Relaxed structures: MgCdZn4O6

The amount of Mn in MgCdZn4O6 was varied, by putting it in place of one Zn atom (site 2 of 4) in cells of 48 and 12 atoms. In each cell the atoms and the lattice relaxed.

Mn substituting for Zn (site 2 of 4) in MgCdZn4O6 (P3m1), 6.25% Mn, spin-polarized, relaxed in r2SCAN (VASP):
{"group": "P3m1", "cell": {"a": 6.593, "c": 16.091}, "sites": [["Cd", "1a", 0, 0, 0.8289], ["Cd", "3d", 0, 0.5, 0.8303], ["Mg", "1a", 0, 0, 0.1745], ["Mg", "3d", 0.5001, 0.0002, 0.1736], ["Mn", "1a", 0, 0, 0.493], ["O", "1a", 0, 0, 0.0521], ["O", "1a", 0, 0, 0.3661], ["O", "1a", 0, 0, 0.6904], ["O", "1c", "2/3", "1/3", 0.2094], ["O", "1c", "2/3", "1/3", 0.5305], ["O", "1c", "2/3", "1/3", 0.8917], ["O", "3d", 0.0001, 0.5, 0.3699], ["O", "3d", 0.1661, 0.3322, 0.8915], ["O", "3d", 0.1671, 0.3342, 0.2088], ["O", "3d", 0.1707, 0.3415, 0.5318], ["O", "3d", 0.5, 0, 0.0514], ["O", "3d", 0.5004, 0.0009, 0.692], ["Zn", "1c", "2/3", "1/3", 0.0129], ["Zn", "1c", "2/3", "1/3", 0.3321], ["Zn", "1c", "2/3", "1/3", 0.6537], ["Zn", "3d", 0.0002, 0.5001, 0.493], ["Zn", "3d", 0.1664, 0.3327, 0.0129], ["Zn", "3d", 0.1675, 0.335, 0.3312], ["Zn", "3d", 0.1677, 0.3354, 0.6544]]}

Mn substituting for Zn (site 2 of 4) in MgCdZn4O6 (P3m1), 6.25% Mn, spin-polarized, relaxed in PBEsol (VASP):
{"group": "P3m1", "cell": {"a": 6.58, "c": 16.08}, "sites": [["Cd", "1a", 0, 0, 0.8288], ["Cd", "3d", 0.5, 0, 0.8296], ["Mg", "1a", 0, 0, 0.1742], ["Mg", "3d", 0.5001, 0.0001, 0.1737], ["Mn", "1a", 0, 0, 0.4941], ["O", "1a", 0, 0, 0.0514], ["O", "1a", 0, 0, 0.3689], ["O", "1a", 0, 0, 0.6905], ["O", "1c", "2/3", "1/3", 0.2097], ["O", "1c", "2/3", "1/3", 0.5307], ["O", "1c", "2/3", "1/3", 0.8912], ["O", "3d", 0.0001, 0.5, 0.051], ["O", "3d", 0.0001, 0.5, 0.3702], ["O", "3d", 0.1663, 0.3327, 0.8911], ["O", "3d", 0.1669, 0.3338, 0.2095], ["O", "3d", 0.1685, 0.337, 0.5313], ["O", "3d", 0.5002, 0.0005, 0.6915], ["Zn", "1c", "2/3", "1/3", 0.0124], ["Zn", "1c", "2/3", "1/3", 0.3319], ["Zn", "1c", "2/3", "1/3", 0.6543], ["Zn", "3d", 0.1665, 0.333, 0.0123], ["Zn", "3d", 0.1673, 0.3346, 0.3315], ["Zn", "3d", 0.1674, 0.3348, 0.6549], ["Zn", "3d", 0.5002, 0.0004, 0.4931]]}

Mn substituting for Zn (site 2 of 4) in MgCdZn4O6 (P3m1), 25% Mn, spin-polarized, relaxed in r2SCAN (VASP):
12
Lattice="3.3156 0 0 -1.6578 -2.8714 0 0 0 -16.1684" pbc="T T T"
O 0 -1.914 -14.421
Cd 0 0 -13.444
O 0 0 -11.208
Zn 0 -1.914 -10.636
O 0 -1.914 -8.65
Mn 0 0 -7.968
O 0 0 -5.917
Zn 0 -1.914 -5.31
O 0 -1.914 -3.348
Mg 0 0 -2.784
O 0 0 -0.822
Zn 0 -1.914 -0.204

Mn substituting for Zn (site 2 of 4) in MgCdZn4O6 (P3m1), 25% Mn, spin-polarized, relaxed in PBEsol (VASP):
12
Lattice="3.3114 0 0 -1.6557 -2.8678 0 0 0 -16.0907" pbc="T T T"
O 0 -1.912 -14.333
Cd 0 0 -13.358
O 0 0 -11.107
Zn 0 -1.912 -10.592
O 0 -1.912 -8.558
Mn 0 0 -7.96
O 0 0 -5.939
Zn 0 -1.912 -5.314
O 0 -1.912 -3.361
Mg 0 0 -2.78
O 0 0 -0.815
Zn 0 -1.912 -0.189
